Monoclinic Pb3Hg2SeTe4 from first principles

This crystal was built from Pb3Zn2SeTe4 (C2/m; itself made from PbTe by substitution) by replacing Zn by Hg.

We optimised the atoms and lattice with plane-wave r2SCAN in our DFT code, keeping the symmetry. For comparison we relaxed it with PBEsol (our DFT code) and the machine-learned potential MACE-MPA-0.

Computing times, on virtual CPUs of a shared Intel Xeon (Granite Rapids) server
Method | k-points | One run
r2SCAN (our DFT code) | 6×6×6 | 3.1 min on 4 CPUs
r2SCAN (VASP) | 6×6×6 | not given
PBEsol (our DFT code) | 6×6×6 | 3.4 min on 2 CPUs
r2SCAN+rVV10 (our DFT code) | 6×6×6 | 2.9 min on 2 CPUs
MACE-MPA-0 | n/a | under 1 s on 1 CPU
One run is the wall time to compute the 10-atom cell from scratch, at fixed geometry with those k-points, plus any analysis of its bands, orbitals and charges, which differs between methods.

A machine-learned potential finds that this structure, once disturbed, distorts and gains at least 17 meV per atom.

The crystal is monoclinic (C2/m). Its primitive cell in extended XYZ format, in Å:
10
Lattice="0 -4.5936 0 -7.8656 2.2968 -0.0183 -1.3935 2.2968 -9.1228" pbc="T T T"
Hg -3.177 2.297 -8.389
Hg -6.082 -2.297 -0.752
Se 0 -2.297 0
Te -2.594 -2.297 -5.682
Te -3.203 0 -1.666
Te -6.056 0 -7.475
Te -6.665 2.297 -3.459
Pb -1.252 -2.297 -2.621
Pb -4.63 0 -4.571
Pb -8.008 2.297 -6.52

Hg has 2 Se at 3.00 and 2 Te at 2.77 to 2.79 Å.

Method | Formation energy (eV/atom) | Volume per atom (Å³) | Bulk modulus (GPa)
r2SCAN | −0.324 | 32.95 | n/a
PBEsol | −0.227 | 30.12 | n/a
MACE-MPA-0 | −0.278 | 34.20 | 18

It has no band gap in r2SCAN.

At 0 K, MACE-MPA-0 finds a vibration that is very soft or unstable.